Relaxed structures: Gd2CuO4

In Gd2CuO4, every Gd atom was replaced by Dy, Er or Lu. Each began in the structure of Gd2CuO4, and the atoms and the lattice relaxed within its symmetry.

Dy2CuO4 (I4/mmm), spin-polarized, unstable to distortion according to a learned potential, relaxed in PBEsol (VASP):
{"group": "I4/mmm", "cell": {"a": 3.832, "c": 11.425}, "sites": [["Cu", "2a", 0, 0, 0], ["Dy", "4e", 0, 0, 0.3512], ["O", "4c", 0, 0.5, 0], ["O", "4d", 0, 0.5, 0.25]]}

Lu2CuO4 (I4/mmm), held on the lattice of Gd2CuO4, relaxed in PBEsol (VASP):
{"group": "I4/mmm", "cell": {"a": 3.858, "c": 11.784}, "sites": [["Cu", "2a", 0, 0, 0], ["Lu", "4e", 0, 0, 0.3458], ["O", "4c", 0, 0.5, 0], ["O", "4d", 0, 0.5, 0.25]]}
